Tetragonal BaSe2O from first principles

BaSe2O was modelled from BaSe2S (P-421m) by replacing S by O.

HSE06: hybrid DFT (VASP), gave the structure
r2SCAN: meta-GGA DFT (VASP), relaxed for itself
MACE-MPA-0: machine-learned potential, relaxed for itself
r2SCAN+D4: meta-GGA DFT (VASP), at the HSE06 geometry

Computing times, on virtual CPUs of a shared Intel Xeon server
Method | k-points | One run
HSE06 (VASP) | 3×3×4 | 5.8 min on 16 CPUs
r2SCAN (VASP) | 6×6×10 | 5 min on 2 CPUs
r2SCAN+D4 (VASP) | 6×6×10 | 6.7 min on 2 CPUs
M06-SX (VASP) | 3×3×5 | 4.3 min on 16 CPUs
MACE-MPA-0 | n/a | under 1 s on 1 CPU
One run is the wall time to compute the 8-atom cell from scratch, at fixed geometry with those k-points, plus any analysis of its bands, orbitals and charges, which differs between methods. Semilocal runs correct the energies, forces and stresses of HSE06 (VASP) for a coarse k-mesh, and a single run's time leaves them out.

A machine-learned potential finds that this structure, once disturbed, distorts and gains at least 265 meV per atom. The HSE06 k-mesh is coarse, which can put its gap about 0.05 eV off.

The crystal is tetragonal (P-421m). Its primitive cell in POSCAR format:
BaSe2O
1.0
6.9151 0 0
0 6.9151 0
0 0 4.4238
O Se Ba
2 4 2
Direct
0.5 0 0.2671
0 0.5 0.7329
0.332 0.168 0.464
0.168 0.668 0.536
0.668 0.832 0.464
0.832 0.332 0.536
0 0 0
0.5 0.5 0

Method | Band gap (eV) | Formation energy (eV/atom) | Volume per atom (Å³)
HSE06 | 1.04 | −1.107 | 26.44
r2SCAN | 0.20 | −1.180 | 26.28
MACE-MPA-0 | n/a | −1.061 | 26.96
r2SCAN+D4 | 0.24 | n/a | n/a

The hybrid M06-SX in the program VASP disagrees on the band gap, giving 1.32 eV.

At 0 K, MACE-MPA-0 finds it unstable, with imaginary vibration at the zone centre (down to 59i cm⁻¹).